Relaxed structures: Cd5SeTe4

A uniaxial stress strained Cd5SeTe4 along [110]. Positive strain is tensile. Indices refer to the conventional cell of the ordered crystal (I-4). On the cubic axes of the simpler crystal in which Se and Te aren't told apart, [110] is of the type <210>. The atoms and the rest of the lattice relaxed, so that the only stress is the imposed one.

Cd5SeTe4 (I-4), +1.5% uniaxial strain along [110], relaxed in PBEsol (GPAW):
{"group": "C2", "cell": {"a": 14.244, "b": 6.336, "c": 10.126, "beta": 134.28}, "sites": [["Cd", "2a", 0, 0.0009, 0], ["Cd", "4c", 0.0958, 0.5148, 0.7885], ["Cd", "4c", 0.1928, 0.9873, 0.5971], ["Se", "2b", 0, 0.7491, 0.5], ["Te", "4c", 0.1003, 0.2491, 0.3036], ["Te", "4c", 0.2033, 0.7488, 0.1027]]}

Cd5SeTe4 (I-4), +3% uniaxial strain along [110], relaxed in PBEsol (GPAW):
{"group": "C2", "cell": {"a": 14.21, "b": 6.281, "c": 10.16, "beta": 133.61}, "sites": [["Cd", "2a", 0, 0.0018, 0], ["Cd", "4c", 0.0959, 0.5158, 0.7885], ["Cd", "4c", 0.1929, 0.9884, 0.5971], ["Se", "2b", 0, 0.7483, 0.5], ["Te", "4c", 0.1002, 0.2482, 0.3034], ["Te", "4c", 0.2032, 0.7476, 0.1025]]}

Cd5SeTe4 (I-4), +4.5% uniaxial strain along [110], relaxed in PBEsol (GPAW):
{"group": "C2", "cell": {"a": 14.182, "b": 6.224, "c": 10.203, "beta": 133.0}, "sites": [["Cd", "2a", 0, 0.0027, 0], ["Cd", "4c", 0.0961, 0.5169, 0.7885], ["Cd", "4c", 0.1928, 0.9895, 0.597], ["Se", "2b", 0, 0.7474, 0.5], ["Te", "4c", 0.1001, 0.2472, 0.3032], ["Te", "4c", 0.2031, 0.7464, 0.1023]]}

Cd5SeTe4 (I-4), +4.5% uniaxial strain along [110], other dimensions held, relaxed in PBEsol (GPAW):
{"group": "C2", "cell": {"a": 14.284, "b": 6.389, "c": 10.33, "beta": 133.74}, "sites": [["Cd", "2a", 0, 0.0029, 0], ["Cd", "4c", 0.0959, 0.5163, 0.7883], ["Cd", "4c", 0.1928, 0.9902, 0.597], ["Se", "2b", 0, 0.7474, 0.5], ["Te", "4c", 0.1003, 0.2469, 0.3033], ["Te", "4c", 0.203, 0.7465, 0.1021]]}
